Relaxed structures from a DFT study of Ta on Zr's site in ZrO2 (P21/c)

They can include metastable forms and reference structures, such as a clean host or a free molecule. Learned potentials proposed many of the starting structures, and made any amorphous part.

A periodic cell (O48TaZr23, charge +1), relaxed in r2SCAN:
72
Lattice="6.0144 -5.2253 -5.2696 6.0144 5.2253 -5.2696 3.4302 0 10.5104" pbc="T T T"
O 8.548 0.887 -7.092
Zr 10.255 -0.234 -6.793
Zr 7.333 -2.828 -6.384
Zr 7.36 2.388 -6.376
O 9.069 -1.756 -6.063
O 10.917 1.281 -5.412
O 6.253 -1.27 -5.153
O 11.401 -1.271 -5.163
O 6.302 4.03 -5.082
O 8.104 1.736 -4.455
O 8.071 -3.563 -4.415
Zr 9.851 -2.393 -4.156
Zr 9.822 2.83 -4.184
Zr 12.075 0.221 -3.76
Zr 6.916 0.218 -3.74
O 8.637 -0.899 -3.457
O 5.4 -3.922 -2.81
O 10.498 1.342 -2.776
O 5.345 1.362 -2.744
O 5.806 -1.353 -2.522
O 10.985 -1.347 -2.536
O 5.87 3.929 -2.535
O 7.634 -4.38 -1.89
O 2.513 0.885 -1.81
O 7.672 0.87 -1.828
O 12.83 0.884 -1.844
Zr 14.552 -0.211 -1.554
Zr 4.243 -0.209 -1.528
Zr 9.406 -0.219 -1.546
Zr 6.484 -2.817 -1.114
Zr 6.497 2.397 -1.113
O 8.22 -1.751 -0.839
O 3.066 -1.735 -0.816
O 8.223 3.493 -0.835
O 4.906 1.273 -0.116
O 10.066 1.27 -0.138
O 5.394 -1.27 0.108
O 10.547 -1.268 0.094
O 7.249 -3.501 0.774
O 7.24 1.741 0.798
O 12.399 1.731 0.785
Zr 8.97 -2.39 1.085
Zr 8.974 2.832 1.092
Ta 0.91 0.239 1.527
Zr 6.056 0.223 1.513
Zr 11.209 0.219 1.502
O 7.779 -0.881 1.804
O 12.937 -0.888 1.816
O 2.541 -0.847 1.781
O 7.788 4.351 1.804
O 9.625 -3.874 2.507
O 4.47 1.343 2.511
O 9.641 1.34 2.494
O 4.904 -1.339 2.726
O 10.118 -1.345 2.729
O 10.111 3.882 2.749
O 6.806 0.874 3.432
Zr 3.387 -0.212 3.737
Zr 8.541 -0.211 3.717
Zr 5.616 -2.831 4.142
Zr 5.634 2.394 4.153
O 7.358 -1.742 4.428
O 7.393 3.481 4.442
O 4.048 1.267 5.135
O 9.21 1.286 5.13
O 9.238 -3.981 5.169
O 4.535 -1.267 5.372
O 6.38 1.748 6.07
Zr 8.096 -2.379 6.34
Zr 8.116 2.838 6.359
Zr 5.192 0.224 6.782
O 6.919 -0.868 7.064

A periodic cell (O48TaZr23, charge -1), relaxed in r2SCAN:
72
Lattice="6.0144 -5.2253 -5.2696 6.0144 5.2253 -5.2696 3.4302 0 10.5104" pbc="T T T"
O 8.521 0.846 -7.07
Zr 10.291 -0.237 -6.813
Zr 7.363 -2.842 -6.386
Zr 7.36 2.389 -6.382
O 9.09 -1.782 -6.096
O 10.909 1.267 -5.388
O 6.268 -1.279 -5.164
O 11.416 -1.275 -5.166
O 6.34 3.994 -5.147
O 8.075 -3.519 -4.43
O 8.08 1.765 -4.439
Zr 9.829 -2.403 -4.18
Zr 9.827 2.849 -4.189
Zr 6.926 0.215 -3.761
Zr 12.061 0.219 -3.767
O 8.675 -0.852 -3.488
O 5.316 -3.906 -2.761
O 10.497 1.346 -2.763
O 5.361 1.359 -2.771
O 5.924 3.915 -2.56
O 5.818 -1.35 -2.533
O 10.992 -1.349 -2.532
O 7.603 -4.417 -1.882
O 2.511 0.842 -1.819
O 7.659 0.84 -1.816
O 12.84 0.878 -1.847
Zr 9.402 -0.223 -1.552
Zr 14.573 -0.219 -1.559
Zr 4.261 -0.218 -1.532
Zr 6.466 -2.836 -1.128
Zr 6.481 2.398 -1.134
O 3.108 -1.779 -0.859
O 8.246 -1.787 -0.871
O 8.232 3.481 -0.857
O 4.913 1.266 -0.134
O 10.071 1.266 -0.14
O 5.431 -1.264 0.092
O 10.555 -1.268 0.094
O 7.247 -3.498 0.777
O 12.4 1.741 0.79
O 7.234 1.753 0.8
Zr 8.97 -2.396 1.071
Zr 8.973 2.838 1.072
Ta 0.887 0.24 1.536
Zr 6.046 0.228 1.5
Zr 11.221 0.218 1.514
O 2.589 -0.832 1.747
O 7.786 -0.876 1.78
O 12.961 -0.858 1.788
O 7.794 4.355 1.787
O 9.631 -3.88 2.487
O 4.464 1.342 2.513
O 9.632 1.349 2.481
O 4.939 -1.347 2.727
O 10.12 -1.348 2.717
O 10.123 3.88 2.715
O 6.81 0.868 3.427
Zr 3.386 -0.217 3.701
Zr 8.554 -0.223 3.709
Zr 5.626 -2.84 4.138
Zr 5.638 2.394 4.146
O 7.371 -1.752 4.412
O 7.393 3.482 4.422
O 9.241 -3.983 5.148
O 4.055 1.261 5.121
O 9.204 1.264 5.111
O 4.543 -1.265 5.353
O 6.383 1.768 6.071
Zr 8.127 -2.392 6.344
Zr 8.154 2.866 6.348
Zr 5.212 0.224 6.763
O 6.947 -0.854 7.03

A periodic cell (O48TaZr23, atomic moments summing to 0.8 μB), relaxed in r2SCAN:
72
Lattice="6.0144 -5.2253 -5.2696 6.0144 5.2253 -5.2696 3.4302 0 10.5104" pbc="T T T"
O 8.528 0.873 -7.078
Zr 10.268 -0.22 -6.799
Zr 7.346 -2.836 -6.376
Zr 7.352 2.398 -6.371
O 9.076 -1.76 -6.079
O 10.916 1.274 -5.389
O 6.254 -1.267 -5.151
O 11.4 -1.274 -5.159
O 6.333 3.99 -5.135
O 8.093 1.736 -4.451
O 8.073 -3.53 -4.438
Zr 9.817 -2.402 -4.168
Zr 9.814 2.846 -4.173
Zr 12.067 0.22 -3.754
Zr 6.917 0.222 -3.744
O 8.648 -0.875 -3.462
O 5.333 -3.899 -2.755
O 10.496 1.345 -2.761
O 5.348 1.366 -2.752
O 5.812 -1.347 -2.522
O 10.981 -1.349 -2.531
O 5.868 3.911 -2.524
O 7.612 -4.398 -1.867
O 2.516 0.869 -1.82
O 7.665 0.86 -1.816
O 12.833 0.882 -1.84
Zr 4.247 -0.214 -1.531
Zr 9.403 -0.219 -1.543
Zr 14.567 -0.21 -1.549
Zr 6.476 -2.828 -1.117
Zr 6.491 2.398 -1.115
O 3.087 -1.753 -0.832
O 8.231 -1.765 -0.848
O 8.223 3.487 -0.831
O 4.91 1.269 -0.123
O 10.064 1.27 -0.133
O 5.408 -1.266 0.106
O 10.547 -1.266 0.101
O 7.247 -3.501 0.784
O 7.237 1.745 0.806
O 12.393 1.739 0.793
Zr 8.968 -2.393 1.083
Zr 8.973 2.838 1.089
Ta 0.883 0.236 1.548
Zr 6.052 0.225 1.513
Zr 11.21 0.22 1.516
O 2.574 -0.872 1.788
O 7.78 -0.878 1.796
O 12.936 -0.875 1.81
O 7.787 4.352 1.805
O 9.63 -3.876 2.498
O 4.47 1.342 2.512
O 9.63 1.346 2.496
O 4.933 -1.338 2.735
O 10.112 -1.342 2.731
O 10.118 3.885 2.728
O 6.806 0.876 3.435
Zr 3.378 -0.216 3.715
Zr 8.541 -0.216 3.719
Zr 5.621 -2.834 4.146
Zr 5.635 2.398 4.156
O 7.361 -1.745 4.427
O 7.385 3.494 4.438
O 4.05 1.266 5.129
O 9.2 1.276 5.126
O 9.227 -3.97 5.153
O 4.534 -1.263 5.363
O 6.386 1.76 6.071
Zr 8.111 -2.395 6.348
Zr 8.139 2.871 6.352
Zr 5.204 0.228 6.771
O 6.932 -0.865 7.049

A periodic cell (O96TaZr47, charge +1), relaxed in r2SCAN:
144
Lattice="-4.2916 10.4506 -5.2504 -4.2916 -10.4506 -5.2504 -6.8758 0 10.5295" pbc="T T T"
Ta -7.673 0.24 -8.973
O -9.189 1.306 -8.043
O -8.722 -1.293 -7.772
O -6.963 0.843 -7.118
O -6.927 -4.351 -7.049
Zr -10.354 -0.223 -6.761
Zr -8.104 -2.823 -6.341
Zr -8.11 2.409 -6.341
O -6.372 -1.732 -6.069
O -6.375 3.47 -6.073
O -4.535 -3.96 -5.361
O -9.681 1.277 -5.379
O -4.547 1.265 -5.369
O -4.529 6.517 -5.361
O -4.495 -9.211 -5.322
O -9.205 -1.266 -5.133
O -7.357 -3.478 -4.426
O -7.347 1.729 -4.448
O -7.349 6.976 -4.416
Zr -5.637 -7.605 -4.147
Zr -10.781 -2.393 -4.132
Zr -5.622 -2.394 -4.138
Zr -5.625 2.836 -4.14
Zr -5.62 8.066 -4.132
Zr -8.546 -5.001 -3.714
Zr -3.39 -5.008 -3.722
Zr -8.538 0.217 -3.721
Zr -3.392 0.22 -3.723
Zr -8.543 5.449 -3.709
Zr -3.393 5.452 -3.717
O -6.809 -6.089 -3.436
O -11.967 -0.868 -3.423
O -6.804 -0.869 -3.435
O -6.808 4.357 -3.434
O -10.119 -3.877 -2.72
O -4.959 -3.882 -2.729
O -10.114 1.343 -2.732
O -4.96 1.35 -2.732
O -4.964 6.597 -2.722
O -4.496 -6.586 -2.5
O -9.635 -1.34 -2.497
O -4.474 -1.344 -2.498
O -9.641 3.884 -2.491
O -4.482 3.891 -2.501
O -2.636 -4.359 -1.8
O -7.792 -4.349 -1.793
O -12.948 0.879 -1.778
O -7.787 0.876 -1.802
O -2.63 0.875 -1.801
O -7.792 6.102 -1.791
Zr -6.061 -5.437 -1.508
Zr -11.21 -0.212 -1.508
Zr -6.055 -0.217 -1.511
Zr -6.061 5.012 -1.507
Zr -8.973 -2.825 -1.083
Zr -3.81 -2.829 -1.087
Zr -8.971 2.395 -1.088
Zr -3.825 2.397 -1.093
Zr -8.98 7.622 -1.084
O -7.242 -6.96 -0.8
O -12.393 -1.739 -0.794
O -7.239 -1.736 -0.799
O -2.046 -1.749 -0.804
O -7.242 3.488 -0.801
O -2.076 3.475 -0.813
O -7.238 8.715 -0.805
O -5.387 -3.952 -0.1
O -10.56 -3.942 -0.087
O -10.558 1.275 -0.093
O -5.393 1.271 -0.1
O -10.553 6.492 -0.093
O -5.393 6.499 -0.101
O -10.071 -6.487 0.137
O -4.908 -6.495 0.127
O -10.074 -1.263 0.137
O -4.905 -1.267 0.13
O -10.079 3.951 0.143
O -4.912 3.958 0.128
O -8.223 -8.711 0.837
O -13.375 -3.474 0.849
O -8.222 -3.482 0.838
O -8.226 1.744 0.836
O -3.058 1.737 0.824
O -8.224 6.972 0.836
O -13.405 1.662 0.886
Zr -6.492 -7.618 1.117
Zr -11.651 -2.394 1.114
Zr -6.488 -2.392 1.121
Zr -11.626 2.835 1.139
Zr -6.49 2.834 1.12
Zr -9.406 -5.002 1.546
Zr -9.406 0.223 1.543
Zr -4.253 0.222 1.54
Zr -9.401 5.448 1.542
O -7.679 -6.103 1.838
O -7.68 -0.872 1.831
O -2.512 -0.873 1.828
O -12.917 -0.841 1.807
O -12.838 4.326 1.844
O -7.672 4.358 1.829
O -10.983 -3.875 2.532
O -5.832 -3.882 2.533
O -10.999 1.344 2.534
O -5.825 1.344 2.532
O -10.981 6.565 2.537
O -10.497 -6.574 2.768
O -10.555 -1.335 2.754
O -5.347 -1.338 2.76
O -10.5 3.878 2.76
O -5.345 3.884 2.757
O -10.504 9.107 2.787
O -8.663 -4.361 3.474
O -8.667 0.867 3.467
O -3.482 0.887 3.451
O -8.655 6.1 3.465
Zr -6.918 5.01 3.748
Zr -12.071 -5.439 3.755
Zr -6.93 -5.449 3.753
Zr -12.073 -0.213 3.765
Zr -6.926 -0.217 3.753
Zr -12.071 5.011 3.758
Zr -9.846 -8.055 4.164
Zr -9.842 -2.831 4.175
Zr -9.837 2.396 4.177
Zr -4.684 2.399 4.169
Zr -9.824 7.616 4.173
O -8.119 -6.986 4.486
O -8.113 -1.742 4.457
O -8.107 3.486 4.456
O -6.261 1.272 5.163
O -10.924 -6.504 5.399
O -10.928 -1.263 5.393
O -5.783 -1.268 5.395
O -10.933 3.969 5.396
O -10.873 9.256 5.463
O -9.087 -3.489 6.096
O -9.093 1.748 6.096
Zr -7.356 -2.396 6.38
Zr -7.357 2.837 6.375
Zr -5.116 0.22 6.801
O -8.534 -0.868 7.093
O -8.536 4.364 7.086
O -6.698 1.351 7.8
Zr -7.783 -0.212 9.005

A periodic cell (O96TaZr47, charge -1), relaxed in r2SCAN:
144
Lattice="-4.2916 10.4506 -5.2504 -4.2916 -10.4506 -5.2504 -6.8758 0 10.5295" pbc="T T T"
Ta -7.706 0.239 -8.951
O -8.694 -1.32 -7.775
O -6.995 0.819 -7.106
O -6.926 -4.368 -7.047
Zr -10.331 -0.226 -6.774
Zr -8.125 2.397 -6.352
Zr -8.114 -2.83 -6.348
O -6.383 -1.737 -6.063
O -6.362 3.453 -6.088
O -4.542 -3.957 -5.359
O -4.552 1.257 -5.367
O -4.535 6.49 -5.362
O -4.487 -9.194 -5.337
O -9.704 1.278 -5.346
O -9.209 -1.272 -5.121
O -7.36 -3.478 -4.424
O -7.351 1.73 -4.447
O -7.349 6.99 -4.411
Zr -5.617 -7.614 -4.141
Zr -10.784 -2.392 -4.133
Zr -5.628 -2.391 -4.141
Zr -5.624 2.826 -4.15
Zr -5.583 8.097 -4.143
Zr -8.545 -5.002 -3.715
Zr -3.39 -5.005 -3.721
Zr -8.545 0.219 -3.722
Zr -3.387 0.215 -3.725
Zr -3.386 5.445 -3.724
Zr -8.531 5.46 -3.718
O -6.809 -6.086 -3.438
O -11.958 -0.861 -3.429
O -6.804 -0.866 -3.435
O -6.8 4.357 -3.447
O -4.993 -9.12 -2.732
O -10.121 -3.88 -2.721
O -4.963 -3.876 -2.729
O -10.114 1.348 -2.725
O -4.957 1.343 -2.736
O -4.951 6.585 -2.735
O -4.499 -6.572 -2.5
O -9.63 -1.341 -2.498
O -4.472 -1.342 -2.501
O -9.627 3.885 -2.5
O -4.476 3.879 -2.505
O -2.637 -4.361 -1.796
O -7.793 -4.35 -1.792
O -12.942 0.862 -1.786
O -7.783 0.875 -1.802
O -2.626 0.869 -1.799
O -7.788 6.09 -1.792
Zr -6.059 -5.435 -1.512
Zr -11.205 -0.22 -1.498
Zr -6.052 -0.218 -1.511
Zr -6.049 5.009 -1.518
Zr -8.98 -2.827 -1.08
Zr -3.805 -2.825 -1.08
Zr -8.968 2.396 -1.089
Zr -3.812 2.39 -1.093
Zr -8.973 7.619 -1.082
O -7.237 -6.962 -0.806
O -12.367 -1.767 -0.813
O -7.233 -1.743 -0.807
O -2.051 -1.743 -0.81
O -7.232 3.485 -0.81
O -2.069 3.469 -0.818
O -7.247 8.702 -0.8
O -10.551 -3.962 -0.09
O -5.389 -3.952 -0.101
O -10.536 1.274 -0.101
O -5.388 1.271 -0.107
O -10.557 6.492 -0.094
O -5.409 6.492 -0.098
O -10.067 -6.489 0.135
O -4.906 -6.484 0.122
O -10.037 -1.263 0.125
O -4.902 -1.262 0.126
O -10.06 3.954 0.13
O -4.901 3.957 0.122
O -8.229 -8.696 0.845
O -8.219 -3.483 0.838
O -8.218 1.746 0.834
O -3.055 1.742 0.824
O -8.228 6.969 0.841
O -13.385 -3.484 0.852
O -13.388 1.69 0.86
Zr -6.483 -7.615 1.114
Zr -11.654 -2.373 1.119
Zr -6.484 -2.387 1.116
Zr -11.65 2.822 1.123
Zr -6.483 2.833 1.114
Zr -9.407 -5.001 1.546
Zr -9.414 0.224 1.542
Zr -9.409 5.442 1.545
Zr -4.245 0.223 1.55
O -7.67 -6.096 1.829
O -12.882 -0.852 1.805
O -7.674 -0.869 1.824
O -2.511 -0.862 1.824
O -12.833 4.35 1.835
O -7.671 4.354 1.823
O -10.976 -3.875 2.538
O -5.825 -3.878 2.527
O -11.004 1.345 2.543
O -5.84 1.349 2.531
O -10.987 6.566 2.532
O -10.492 -6.571 2.762
O -10.514 -1.339 2.759
O -5.348 -1.346 2.758
O -10.501 3.874 2.761
O -5.343 3.881 2.753
O -10.492 9.107 2.762
O -8.653 -4.361 3.472
O -8.666 0.866 3.466
O -3.507 0.871 3.469
O -8.658 6.084 3.469
Zr -6.914 -5.447 3.744
Zr -12.079 -0.224 3.738
Zr -6.923 -0.219 3.743
Zr -6.919 5.006 3.746
Zr -12.065 -5.445 3.754
Zr -12.07 5.005 3.757
Zr -9.828 -8.062 4.166
Zr -9.844 -2.833 4.173
Zr -9.844 2.39 4.173
Zr -4.683 2.391 4.166
Zr -9.834 7.621 4.18
O -8.101 3.475 4.449
O -8.1 -6.985 4.461
O -8.11 -1.743 4.453
O -6.268 1.266 5.162
O -10.909 -6.5 5.396
O -10.93 -1.27 5.395
O -5.782 -1.268 5.388
O -10.93 3.956 5.394
O -10.819 9.226 5.402
O -9.088 -3.481 6.098
O -9.093 1.745 6.096
Zr -7.352 -2.392 6.377
Zr -7.348 2.831 6.371
Zr -5.11 0.218 6.793
O -8.529 -0.868 7.091
O -8.523 4.355 7.078
O -6.691 1.346 7.792
Zr -7.761 -0.213 9.02

A periodic cell (O96TaZr47, atomic moments summing to 0.8 μB), relaxed in r2SCAN:
144
Lattice="-4.2916 10.4506 -5.2504 -4.2916 -10.4506 -5.2504 -6.8758 0 10.5295" pbc="T T T"
Ta -7.699 0.233 -8.955
O -8.729 -1.316 -7.761
O -6.927 -4.356 -7.052
O -6.981 0.831 -7.101
Zr -10.342 -0.218 -6.766
Zr -8.108 -2.828 -6.345
Zr -8.117 2.401 -6.347
O -6.377 -1.737 -6.061
O -6.369 3.465 -6.08
O -4.536 -3.958 -5.362
O -9.69 1.277 -5.355
O -4.545 1.261 -5.373
O -4.533 6.501 -5.365
O -4.51 -9.195 -5.335
O -9.205 -1.269 -5.126
O -7.357 -3.48 -4.424
O -7.35 1.731 -4.444
O -7.342 6.982 -4.418
Zr -5.625 -7.616 -4.142
Zr -10.781 -2.394 -4.135
Zr -5.624 -2.393 -4.139
Zr -5.624 2.829 -4.148
Zr -5.596 8.094 -4.139
Zr -8.542 -5.003 -3.715
Zr -3.391 -5.005 -3.725
Zr -8.542 0.219 -3.718
Zr -3.387 0.216 -3.725
Zr -3.39 5.447 -3.725
Zr -8.532 5.456 -3.718
O -6.807 -6.091 -3.436
O -11.961 -0.867 -3.429
O -6.805 -0.868 -3.433
O -6.804 4.356 -3.442
O -4.962 -9.119 -2.738
O -10.118 -3.88 -2.723
O -4.959 -3.879 -2.729
O -10.114 1.347 -2.726
O -4.959 1.345 -2.735
O -4.957 6.589 -2.732
O -4.489 -6.573 -2.503
O -9.634 -1.342 -2.497
O -4.474 -1.344 -2.5
O -9.634 3.885 -2.496
O -4.481 3.883 -2.505
O -7.79 -4.351 -1.793
O -2.634 -4.356 -1.801
O -12.942 0.87 -1.789
O -7.786 0.875 -1.799
O -2.628 0.872 -1.802
O -7.789 6.096 -1.794
Zr -6.057 -5.437 -1.512
Zr -11.209 -0.217 -1.505
Zr -6.054 -0.218 -1.512
Zr -6.053 5.01 -1.515
Zr -8.976 -2.828 -1.083
Zr -3.805 -2.826 -1.084
Zr -8.972 2.397 -1.087
Zr -3.817 2.394 -1.095
Zr -8.973 7.621 -1.085
O -7.239 -6.961 -0.803
O -12.379 -1.755 -0.807
O -7.238 -1.74 -0.803
O -2.058 -1.733 -0.804
O -7.238 3.487 -0.807
O -2.078 3.476 -0.814
O -7.241 8.708 -0.803
O -10.548 -3.957 -0.093
O -5.384 -3.95 -0.102
O -10.549 1.272 -0.096
O -5.392 1.271 -0.105
O -10.55 6.492 -0.097
O -5.395 6.494 -0.104
O -10.07 -6.492 0.136
O -4.908 -6.489 0.124
O -10.059 -1.264 0.133
O -4.907 -1.265 0.128
O -10.074 3.952 0.135
O -4.909 3.958 0.124
O -8.223 -8.703 0.838
O -13.372 -3.497 0.837
O -8.218 -3.484 0.836
O -8.221 1.743 0.833
O -3.063 1.743 0.826
O -8.224 6.967 0.835
O -13.399 1.695 0.855
Zr -6.487 -7.615 1.117
Zr -11.657 -2.382 1.121
Zr -6.487 -2.391 1.117
Zr -11.653 2.823 1.126
Zr -6.486 2.833 1.115
Zr -9.408 -5.003 1.545
Zr -9.408 0.222 1.54
Zr -4.249 0.222 1.542
Zr -9.406 5.442 1.541
O -7.674 -6.096 1.83
O -12.885 -0.881 1.823
O -7.676 -0.87 1.825
O -2.52 -0.868 1.829
O -12.834 4.344 1.835
O -7.671 4.354 1.822
O -10.979 -3.876 2.537
O -5.825 -3.88 2.526
O -10.996 1.34 2.534
O -5.829 1.346 2.528
O -10.982 6.566 2.532
O -10.498 -6.57 2.764
O -10.523 -1.337 2.761
O -5.348 -1.342 2.757
O -10.501 3.875 2.759
O -5.343 3.883 2.754
O -10.498 9.106 2.763
O -8.656 -4.358 3.471
O -8.661 0.869 3.464
O -3.499 0.878 3.46
O -8.654 6.091 3.461
Zr -6.921 -5.447 3.746
Zr -12.079 -0.223 3.745
Zr -6.923 -0.217 3.747
Zr -6.919 5.008 3.746
Zr -12.07 -5.444 3.755
Zr -12.068 5.007 3.755
Zr -9.838 -8.061 4.17
Zr -9.841 -2.831 4.175
Zr -9.841 2.392 4.172
Zr -4.683 2.397 4.167
Zr -9.832 7.62 4.173
O -8.109 -6.981 4.464
O -8.108 -1.742 4.454
O -8.105 3.481 4.453
O -6.26 1.269 5.159
O -10.925 -6.496 5.398
O -10.928 -1.268 5.393
O -5.778 -1.268 5.385
O -10.93 3.959 5.392
O -10.844 9.21 5.406
O -9.085 -3.484 6.096
O -9.09 1.743 6.093
Zr -7.351 -2.394 6.375
Zr -7.353 2.833 6.375
Zr -5.111 0.22 6.794
O -8.53 -0.87 7.09
O -8.534 4.353 7.086
O -6.693 1.346 7.794
Zr -7.768 -0.212 9.012

A periodic cell (O48TaZr23, charge +1), relaxed in HSE06:
72
Lattice="6.0144 -5.2253 -5.2696 6.0144 5.2253 -5.2696 3.4302 0 10.5104" pbc="T T T"
O 8.557 0.896 -7.105
Zr 10.249 -0.236 -6.796
Zr 7.339 -2.827 -6.385
Zr 7.367 2.386 -6.375
O 9.061 -1.748 -6.048
O 10.929 1.28 -5.422
O 11.39 -1.27 -5.157
O 6.242 -1.27 -5.146
O 6.291 4.033 -5.07
O 8.114 1.727 -4.469
O 8.072 -3.576 -4.427
Zr 9.848 -2.392 -4.159
Zr 9.821 2.83 -4.187
Zr 12.079 0.223 -3.755
Zr 6.922 0.22 -3.738
O 8.63 -0.91 -3.443
O 5.411 -3.922 -2.818
O 10.509 1.341 -2.783
O 5.358 1.362 -2.752
O 5.797 -1.353 -2.516
O 10.974 -1.349 -2.53
O 5.859 3.93 -2.527
O 7.64 -4.372 -1.904
O 12.838 0.894 -1.857
O 2.522 0.893 -1.822
O 7.681 0.878 -1.842
Zr 14.546 -0.212 -1.559
Zr 4.242 -0.21 -1.531
Zr 9.403 -0.221 -1.548
Zr 6.488 -2.816 -1.11
Zr 6.502 2.393 -1.109
O 3.06 -1.726 -0.802
O 8.213 -1.743 -0.825
O 8.215 3.501 -0.821
O 4.916 1.273 -0.122
O 10.077 1.27 -0.145
O 5.385 -1.27 0.115
O 10.537 -1.27 0.102
O 7.257 -3.512 0.76
O 7.248 1.732 0.786
O 12.407 1.721 0.772
Zr 8.966 -2.389 1.084
Zr 8.971 2.833 1.09
Ta 0.908 0.243 1.531
Zr 6.06 0.225 1.515
Zr 11.213 0.218 1.505
O 2.528 -0.851 1.791
O 7.77 -0.89 1.816
O 12.93 -0.899 1.83
O 7.78 4.341 1.817
O 9.637 -3.875 2.501
O 4.479 1.342 2.504
O 9.653 1.339 2.487
O 4.891 -1.338 2.733
O 10.107 -1.343 2.737
O 10.1 3.883 2.759
O 6.813 0.884 3.418
Zr 3.383 -0.214 3.735
Zr 8.536 -0.212 3.712
Zr 5.62 -2.832 4.146
Zr 5.639 2.393 4.157
O 7.35 -1.732 4.442
O 7.387 3.492 4.456
O 4.057 1.266 5.127
O 9.222 1.289 5.122
O 9.25 -3.98 5.161
O 4.523 -1.267 5.379
O 6.386 1.738 6.056
Zr 8.09 -2.377 6.337
Zr 8.11 2.838 6.357
Zr 5.197 0.224 6.784
O 6.912 -0.877 7.077

A periodic cell (O48TaZr23, charge -1), relaxed in HSE06:
72
Lattice="6.0144 -5.2253 -5.2696 6.0144 5.2253 -5.2696 3.4302 0 10.5104" pbc="T T T"
O 8.493 0.851 -7.078
Zr 10.279 -0.223 -6.802
Zr 7.379 -2.843 -6.389
Zr 7.352 2.396 -6.371
O 9.072 -1.753 -6.082
O 10.928 1.277 -5.373
O 6.289 -1.27 -5.161
O 11.411 -1.27 -5.172
O 6.269 4.011 -5.133
O 8.182 -3.57 -4.532
O 8.101 1.747 -4.46
Zr 4.763 -2.43 -4.151
Zr 9.819 -2.409 -4.206
Zr 9.812 2.863 -4.175
Zr 6.931 0.221 -3.752
Zr 12.073 0.232 -3.766
Ta 6.876 -4.891 -3.671
O 8.651 -0.89 -3.459
O 5.367 1.365 -2.776
O 10.519 1.353 -2.765
O 5.142 -3.937 -2.683
O 5.813 -1.289 -2.519
O 10.981 -1.337 -2.525
O 5.864 3.902 -2.549
O 7.601 -4.411 -1.877
O 2.546 0.89 -1.877
O 7.699 0.892 -1.856
O 12.869 0.91 -1.883
Zr 9.409 -0.23 -1.555
Zr 14.572 -0.222 -1.559
Zr 4.245 -0.227 -1.545
Zr 6.456 -2.835 -1.173
Zr 6.5 2.394 -1.137
O 3.056 -1.731 -0.809
O 8.213 -1.745 -0.848
O 8.217 3.508 -0.822
O 4.958 1.27 -0.16
O 10.089 1.262 -0.147
O 5.385 -1.271 0.107
O 10.532 -1.277 0.099
O 7.278 -3.539 0.733
O 7.269 1.711 0.763
O 12.433 1.684 0.757
Zr 8.96 -2.407 1.059
Zr 8.974 2.838 1.075
Zr 6.066 0.224 1.496
Zr 11.223 0.221 1.516
O 7.768 -0.908 1.805
O 12.918 -0.919 1.825
O 2.617 -0.82 1.792
O 7.775 4.316 1.82
O 9.66 -3.893 2.469
O 4.498 1.343 2.486
O 9.637 1.348 2.474
O 10.094 -1.357 2.722
O 4.948 -1.342 2.742
O 10.115 3.878 2.726
O 6.833 0.895 3.393
Zr 3.395 -0.231 3.689
Zr 8.548 -0.234 3.709
Zr 5.643 2.391 4.137
Zr 5.655 -2.844 4.158
O 7.373 -1.727 4.449
O 7.357 3.518 4.451
O 9.247 -3.974 5.132
O 4.071 1.26 5.096
O 9.218 1.275 5.108
O 4.534 -1.277 5.362
O 6.406 1.724 6.02
Zr 8.139 2.869 6.342
Zr 5.236 0.215 6.755
O 6.934 -0.903 7.068

A periodic cell (O48TaZr23, net moment 1 μB), relaxed in HSE06:
72
Lattice="6.0144 -5.2253 -5.2696 6.0144 5.2253 -5.2696 3.4302 0 10.5104" pbc="T T T"
O 8.542 0.886 -7.1
Zr 10.26 -0.22 -6.799
Zr 7.348 -2.836 -6.375
Zr 7.354 2.395 -6.371
O 9.065 -1.742 -6.063
O 10.933 1.27 -5.397
O 6.242 -1.266 -5.145
O 11.391 -1.274 -5.149
O 6.308 3.969 -5.14
O 8.08 -3.532 -4.464
O 8.113 1.711 -4.477
Zr 9.818 -2.395 -4.17
Zr 9.812 2.843 -4.173
Zr 6.917 0.225 -3.743
Zr 12.072 0.22 -3.748
O 8.632 -0.895 -3.439
O 5.348 -3.892 -2.753
O 10.508 1.345 -2.767
O 5.36 1.362 -2.759
O 5.807 -1.345 -2.514
O 10.966 -1.348 -2.52
O 5.839 3.905 -2.509
O 7.631 -4.371 -1.878
O 12.84 0.894 -1.852
O 2.53 0.887 -1.839
O 7.68 0.882 -1.838
Zr 14.564 -0.212 -1.551
Zr 4.244 -0.216 -1.536
Zr 9.399 -0.22 -1.543
Zr 6.478 -2.826 -1.107
Zr 6.492 2.395 -1.109
O 3.07 -1.735 -0.812
O 8.215 -1.741 -0.823
O 8.208 3.503 -0.81
O 4.919 1.268 -0.129
O 10.075 1.271 -0.139
O 5.388 -1.266 0.117
O 10.534 -1.268 0.109
O 7.255 -3.51 0.776
O 7.248 1.731 0.791
O 12.401 1.728 0.78
Zr 8.964 -2.39 1.085
Zr 8.969 2.841 1.088
Zr 6.058 0.226 1.516
Zr 11.212 0.222 1.518
Ta 0.889 0.236 1.552
O 2.572 -0.904 1.817
O 7.771 -0.888 1.815
O 12.922 -0.891 1.826
O 7.776 4.338 1.823
O 9.645 -3.878 2.491
O 4.48 1.341 2.5
O 9.642 1.346 2.489
O 4.928 -1.337 2.744
O 10.098 -1.341 2.738
O 10.107 3.885 2.733
O 6.815 0.89 3.419
Zr 3.377 -0.222 3.716
Zr 8.536 -0.215 3.719
Zr 5.626 -2.834 4.151
Zr 5.639 2.396 4.159
O 7.35 -1.731 4.443
O 7.367 3.514 4.457
O 9.228 -3.962 5.143
O 4.059 1.27 5.122
O 9.212 1.278 5.118
O 4.522 -1.264 5.37
O 6.396 1.744 6.051
Zr 8.107 -2.393 6.346
Zr 8.134 2.872 6.35
Zr 5.21 0.23 6.771
O 6.92 -0.88 7.069
